Relaxed structures: Hf3S4

Films of Hf3S4 with (001) faces were cut to different thicknesses. Each has the bulk's composition, and bare surfaces. The in-plane lattice was held at the bulk's, and all atoms relaxed.

The (001) surface of Hf3S4 (C2/m), 5.6 Å film, relaxed in PBEsol (VASP):
7
Lattice="3.4246 0 0 -1.7123 6.8974 0 0 0 16.3679" pbc="T T F"
S 1.712 3.339 6.548
S 0 0.149 6.866
Hf 0 5.206 7.09
Hf 0 2.338 8.184
Hf 1.712 6.367 9.278
S 0 4.527 9.502
S 1.712 1.336 9.82

The (001) surface of Hf3S4 (C2/m), 11.2 Å film, relaxed in PBEsol (VASP):
14
Lattice="3.4246 0 0 -1.7123 6.8974 0 0 0 21.9854" pbc="T T F"
S 1.712 3.109 6.566
S 1.712 6.767 6.985
Hf 0 4.95 7.152
Hf 0 2.071 8.179
S 0 4.238 9.505
Hf 1.712 6.105 9.493
S 1.712 1.154 9.873
S 1.712 5.859 12.113
Hf 1.712 0.908 12.492
S 0 2.775 12.481
Hf 0 4.942 13.807
Hf 0 2.063 14.833
S 1.712 0.246 15.001
S 1.712 3.905 15.419

The (001) surface of Hf3S4 (C2/m), 16.9 Å film, relaxed in PBEsol (VASP):
21
Lattice="3.4246 0 0 -1.7123 6.8974 0 0 0 27.603" pbc="T T F"
S 1.712 3.23 6.585
S 1.712 6.845 7.09
Hf 0 5.035 7.219
Hf 0 2.179 8.203
S 0 4.354 9.542
Hf 1.712 6.246 9.648
S 1.712 1.302 9.894
S 1.712 5.561 12.135
Hf 1.712 0.607 12.354
S 0 2.413 12.719
Hf 0 4.676 13.801
S 1.712 0.041 14.884
Hf 0 1.847 15.249
S 1.712 3.79 15.468
S 0 1.151 17.709
Hf 1.712 3.106 17.955
S 0 4.997 18.06
Hf 1.712 0.275 19.4
Hf 0 4.316 20.384
S 1.712 2.506 20.513
S 1.712 6.121 21.018
